Relaxed structures: WMoS4

In WMoS4 at 1.5 GPa, every W atom was replaced by Nb or Sn. Each began in the structure of WMoS4, and the atoms and the lattice relaxed at 1.5 GPa within its symmetry.

NbMoS4 (P-6m2), at 1.5 GPa, relaxed in PBE+D3(BJ) (VASP):
{"group": "P-6m2", "cell": {"a": 3.208, "c": 11.757}, "sites": [["Mo", "1b", 0, 0, 0.5], ["Nb", "1e", "2/3", "1/3", 0], ["S", "2g", 0, 0, 0.1354], ["S", "2i", "2/3", "1/3", 0.3691]]}

SnMoS4 (P-6m2), at 1.5 GPa, relaxed in PBE+D3(BJ) (VASP):
{"group": "P-6m2", "cell": {"a": 3.35, "c": 11.614}, "sites": [["Mo", "1b", 0, 0, 0.5], ["S", "2g", 0, 0, 0.1415], ["S", "2i", "2/3", "1/3", 0.3709], ["Sn", "1e", "2/3", "1/3", 0]]}
